Relaxed structures: CdHg3S2Te2

The amount of As in CdHg3S2Te2 was varied, by putting it in place of one S atom (site 2 of 2) in cells of 32 and 16 atoms. In each cell the atoms and the lattice relaxed.

CdHg3S2Te2 (R3m), relaxed in LDA (VASP):
{"group": "R3m", "cell": {"a": 4.334, "c": 42.672}, "sites": [["Cd", "3a", 0, 0, 0.7504], ["Hg", "3a", 0, 0, 0.2497], ["Hg", "3a", 0, 0, 0.5083], ["Hg", "3a", 0, 0, 0.9924], ["S", "3a", 0, 0, 0.3093], ["S", "3a", 0, 0, 0.567], ["Te", "3a", 0, 0, 0.058], ["Te", "3a", 0, 0, 0.815]]}

CdHg3S2Te2 (R3m), relaxed in r2SCAN+D3(BJ)-ATM (our DFT code):
{"group": "R3m", "cell": {"a": 4.396, "c": 43.186}, "sites": [["Cd", "3a", 0, 0, 0.7503], ["Hg", "3a", 0, 0, 0.2497], ["Hg", "3a", 0, 0, 0.5084], ["Hg", "3a", 0, 0, 0.9923], ["S", "3a", 0, 0, 0.3092], ["S", "3a", 0, 0, 0.5671], ["Te", "3a", 0, 0, 0.0579], ["Te", "3a", 0, 0, 0.8152]]}

CdHg3S2Te2 (R3m), relaxed in MS1 (VASP):
{"group": "R3m", "cell": {"a": 4.416, "c": 43.286}, "sites": [["Cd", "3a", 0, 0, 0.7506], ["Hg", "3a", 0, 0, 0.2497], ["Hg", "3a", 0, 0, 0.507], ["Hg", "3a", 0, 0, 0.9936], ["S", "3a", 0, 0, 0.3093], ["S", "3a", 0, 0, 0.5661], ["Te", "3a", 0, 0, 0.0584], ["Te", "3a", 0, 0, 0.8155]]}

CdHg3S2Te2 (R3m), relaxed in HSE06 (our DFT code):
{"group": "R3m", "cell": {"a": 4.412, "c": 43.417}, "sites": [["Cd", "3a", 0, 0, 0.2497], ["Hg", "3a", 0, 0, 0.0073], ["Hg", "3a", 0, 0, 0.4919], ["Hg", "3a", 0, 0, 0.7501], ["S", "3a", 0, 0, 0.4334], ["S", "3a", 0, 0, 0.6908], ["Te", "3a", 0, 0, 0.1847], ["Te", "3a", 0, 0, 0.9421]]}

As substituting for S (site 2 of 2) in CdHg3S2Te2 (R3m), 12.5% As, relaxed in r2SCAN (our DFT code):
{"group": "R3m", "cell": {"a": 8.815, "c": 43.789}, "sites": [["As", "3a", 0, 0, 0.6899], ["Cd", "3a", 0, 0, 0.2482], ["Cd", "9b", 0.0027, 0.5013, 0.2501], ["Hg", "3a", 0, 0, 0.0083], ["Hg", "3a", 0, 0, 0.4893], ["Hg", "3a", 0, 0, 0.7477], ["Hg", "9b", 0.0023, 0.5012, 0.4916], ["Hg", "9b", 0.0063, 0.5031, 0.7495], ["Hg", "9b", 0.1695, 0.339, 0.3424], ["S", "3a", 0, 0, 0.4322], ["S", "9b", 0.1669, 0.3339, 0.024], ["S", "9b", 0.1684, 0.3367, 0.7677], ["Te", "3a", 0, 0, 0.1846], ["Te", "3a", 0, 0, 0.9422], ["Te", "9b", 0.0029, 0.5015, 0.1853], ["Te", "9b", 0.0046, 0.5023, 0.9421]]}

As substituting for S (site 2 of 2) in CdHg3S2Te2 (R3m), 12.5% As, relaxed in PBEsol (our DFT code):
{"group": "R3m", "cell": {"a": 8.719, "c": 43.457}, "sites": [["As", "3a", 0, 0, 0.6898], ["Cd", "3a", 0, 0, 0.2479], ["Cd", "9b", 0.0026, 0.5013, 0.2499], ["Hg", "3a", 0, 0, 0.0083], ["Hg", "3a", 0, 0, 0.4896], ["Hg", "3a", 0, 0, 0.7479], ["Hg", "9b", 0.0022, 0.5011, 0.4915], ["Hg", "9b", 0.0053, 0.5027, 0.7496], ["Hg", "9b", 0.1685, 0.337, 0.3421], ["S", "3a", 0, 0, 0.4324], ["S", "9b", 0.1669, 0.3339, 0.0241], ["S", "9b", 0.1681, 0.3362, 0.7676], ["Te", "3a", 0, 0, 0.1846], ["Te", "3a", 0, 0, 0.9423], ["Te", "9b", 0.0025, 0.5013, 0.1854], ["Te", "9b", 0.0049, 0.5025, 0.9422]]}

As substituting for S (site 2 of 2) in CdHg3S2Te2 (R3m), 12.5% As, relaxed in r2SCAN+D3(BJ)-ATM (our DFT code):
{"group": "R3m", "cell": {"a": 8.773, "c": 43.587}, "sites": [["As", "3a", 0, 0, 0.3102], ["Cd", "3a", 0, 0, 0.7521], ["Cd", "9b", 0.1682, 0.3363, 0.0832], ["Hg", "3a", 0, 0, 0.2523], ["Hg", "3a", 0, 0, 0.5109], ["Hg", "3a", 0, 0, 0.9917], ["Hg", "9b", 0.0051, 0.5026, 0.9909], ["Hg", "9b", 0.1682, 0.3363, 0.8417], ["Hg", "9b", 0.1699, 0.3397, 0.5838], ["S", "3a", 0, 0, 0.5681], ["S", "9b", 0.0006, 0.5003, 0.3093], ["S", "9b", 0.0029, 0.5015, 0.5657], ["Te", "3a", 0, 0, 0.0578], ["Te", "3a", 0, 0, 0.8155], ["Te", "9b", 0.1683, 0.3366, 0.148], ["Te", "9b", 0.1692, 0.3384, 0.3911]]}

As substituting for S (site 2 of 2) in CdHg3S2Te2 (R3m), 12.5% As, relaxed in MS1 (VASP):
{"group": "R3m", "cell": {"a": 8.817, "c": 43.598}, "sites": [["As", "3a", 0, 0, 0.31], ["Cd", "3a", 0, 0, 0.7516], ["Cd", "9b", 0.1677, 0.3355, 0.0833], ["Hg", "3a", 0, 0, 0.2522], ["Hg", "3a", 0, 0, 0.5092], ["Hg", "3a", 0, 0, 0.9928], ["Hg", "9b", 0.0092, 0.5046, 0.9924], ["Hg", "9b", 0.1674, 0.3347, 0.8405], ["Hg", "9b", 0.1696, 0.3393, 0.584], ["S", "3a", 0, 0, 0.5668], ["S", "9b", 0.0008, 0.5004, 0.3096], ["S", "9b", 0.0037, 0.5018, 0.5649], ["Te", "3a", 0, 0, 0.0581], ["Te", "3a", 0, 0, 0.8154], ["Te", "9b", 0.1678, 0.3356, 0.1483], ["Te", "9b", 0.1687, 0.3374, 0.3916]]}

As substituting for S (site 2 of 2) in CdHg3S2Te2 (R3m), 12.5% As, relaxed in HSE06 (our DFT code):
{"group": "R3m", "cell": {"a": 8.8, "c": 43.832}, "sites": [["As", "3a", 0, 0, 0.6899], ["Cd", "3a", 0, 0, 0.2483], ["Cd", "9b", 0.0028, 0.5014, 0.25], ["Hg", "3a", 0, 0, 0.008], ["Hg", "3a", 0, 0, 0.4898], ["Hg", "3a", 0, 0, 0.7476], ["Hg", "9b", 0.0011, 0.5006, 0.4916], ["Hg", "9b", 0.0058, 0.5029, 0.7492], ["Hg", "9b", 0.1698, 0.3397, 0.3421], ["S", "3a", 0, 0, 0.4327], ["S", "9b", 0.1668, 0.3336, 0.0241], ["S", "9b", 0.1688, 0.3376, 0.7679], ["Te", "3a", 0, 0, 0.1848], ["Te", "3a", 0, 0, 0.9422], ["Te", "9b", 0.002, 0.501, 0.1852], ["Te", "9b", 0.0046, 0.5023, 0.942]]}

As substituting for S (site 2 of 2) in CdHg3S2Te2 (R3m), 12.5% As, relaxed in LDA (SIESTA):
{"group": "R3m", "cell": {"a": 8.543, "c": 42.389}, "sites": [["As", "3a", 0, 0, 0.6847], ["Cd", "3a", 0, 0, 0.2425], ["Cd", "9b", 0.0059, 0.503, 0.2516], ["Hg", "3a", 0, 0, 0.01], ["Hg", "3a", 0, 0, 0.4891], ["Hg", "3a", 0, 0, 0.7436], ["Hg", "9b", 0.0058, 0.5029, 0.0102], ["Hg", "9b", 0.0072, 0.5036, 0.7516], ["Hg", "9b", 0.0165, 0.5083, 0.491], ["S", "3a", 0, 0, 0.4314], ["S", "9b", 0.0056, 0.5028, 0.433], ["S", "9b", 0.1669, 0.3337, 0.0252], ["Te", "3a", 0, 0, 0.1793], ["Te", "3a", 0, 0, 0.9439], ["Te", "9b", 0.0059, 0.503, 0.1864], ["Te", "9b", 0.0168, 0.5084, 0.9428]]}

As substituting for S (site 2 of 2) in CdHg3S2Te2 (R3m), 25% As, relaxed in r2SCAN (our DFT code):
16
Lattice="2.2011 -3.8124 0 -2.2011 -3.8124 0 0 -2.5416 -29.3776" pbc="T T T"
Hg 0 -2.542 -29.027
As 0 -5.083 -28.351
Hg 0 -5.083 -25.78
S 0 -7.625 -24.835
Hg 0 -7.625 -22.373
Te 0 -2.542 -21.119
Cd 0 -2.542 -18.318
Te 0 -5.083 -17.175
Hg 0 -5.083 -14.335
S 0 -7.625 -13.606
Hg 0 -7.625 -11.029
S 0 -2.542 -10.319
Hg 0 -2.542 -7.773
Te 0 -5.083 -6.613
Cd 0 -5.083 -3.77
Te 0 -7.625 -2.632

As substituting for S (site 2 of 2) in CdHg3S2Te2 (R3m), 25% As, relaxed in PBEsol (our DFT code):
16
Lattice="2.178 -3.7724 0 -2.178 -3.7724 0 0 -2.5149 -29.1401" pbc="T T T"
Hg 0 -2.515 -28.821
As 0 -5.03 -28.116
Hg 0 -5.03 -25.552
S 0 -7.545 -24.638
Hg 0 -7.545 -22.191
Te 0 -2.515 -20.949
Cd 0 -2.515 -18.177
Te 0 -5.03 -17.037
Hg 0 -5.03 -14.22
S 0 -7.545 -13.498
Hg 0 -7.545 -10.939
S 0 -2.515 -10.231
Hg 0 -2.515 -7.711
Te 0 -5.03 -6.549
Cd 0 -5.03 -3.743
Te 0 -7.545 -2.603

As substituting for S (site 2 of 2) in CdHg3S2Te2 (R3m), 25% As, relaxed in LDA (VASP):
16
Lattice="2.1604 -3.742 0 -2.1604 -3.742 0 0 -2.4946 -28.8755" pbc="T T T"
Hg 0 -2.495 -28.574
As 0 -4.989 -27.863
Hg 0 -4.989 -25.313
S 0 -7.484 -24.421
Hg 0 -7.484 -21.982
Te 0 -2.495 -20.757
Cd 0 -2.495 -18.011
Te 0 -4.989 -16.886
Hg 0 -4.989 -14.092
S 0 -7.484 -13.379
Hg 0 -7.484 -10.835
S 0 -2.495 -10.141
Hg 0 -2.495 -7.635
Te 0 -4.989 -6.483
Cd 0 -4.989 -3.707
Te 0 -7.484 -2.581

As substituting for S (site 2 of 2) in CdHg3S2Te2 (R3m), 25% As, relaxed in r2SCAN+D3(BJ)-ATM (our DFT code):
16
Lattice="2.1899 -3.793 0 -2.1899 -3.793 0 0 -2.5287 -29.2615" pbc="T T T"
Hg 0 -2.529 -28.919
As 0 -5.057 -28.243
Hg 0 -5.057 -25.679
S 0 -7.586 -24.743
Hg 0 -7.586 -22.287
Te 0 -2.529 -21.034
Cd 0 -2.529 -18.247
Te 0 -5.057 -17.102
Hg 0 -5.057 -14.273
S 0 -7.586 -13.551
Hg 0 -7.586 -10.981
S 0 -2.529 -10.281
Hg 0 -2.529 -7.744
Te 0 -5.057 -6.582
Cd 0 -5.057 -3.757
Te 0 -7.586 -2.616

As substituting for S (site 2 of 2) in CdHg3S2Te2 (R3m), 25% As, relaxed in MS1 (VASP):
16
Lattice="2.1993 -3.8093 0 -2.1993 -3.8093 0 0 -2.5395 -29.2483" pbc="T T T"
Hg 0 -2.54 -28.929
As 0 -5.079 -28.241
Hg 0 -5.079 -25.685
S 0 -7.619 -24.711
Hg 0 -7.619 -22.237
Te 0 -2.54 -21.055
Cd 0 -2.54 -18.259
Te 0 -5.079 -17.129
Hg 0 -5.079 -14.329
S 0 -7.619 -13.554
Hg 0 -7.619 -10.975
S 0 -2.54 -10.23
Hg 0 -2.54 -7.671
Te 0 -5.079 -6.574
Cd 0 -5.079 -3.734
Te 0 -7.619 -2.611

As substituting for S (site 2 of 2) in CdHg3S2Te2 (R3m), 25% As, relaxed in HSE06 (our DFT code):
16
Lattice="2.201 -3.8123 0 -2.201 -3.8123 0 0 -2.5415 -29.3444" pbc="T T T"
Hg 0 -2.542 -29.007
As 0 -5.083 -28.304
Hg 0 -5.083 -25.732
S 0 -7.625 -24.791
Hg 0 -7.625 -22.333
Te 0 -2.542 -21.093
Cd 0 -2.542 -18.297
Te 0 -5.083 -17.16
Hg 0 -5.083 -14.349
S 0 -7.625 -13.6
Hg 0 -7.625 -11.032
S 0 -2.542 -10.304
Hg 0 -2.542 -7.75
Te 0 -5.083 -6.614
Cd 0 -5.083 -3.764
Te 0 -7.625 -2.632
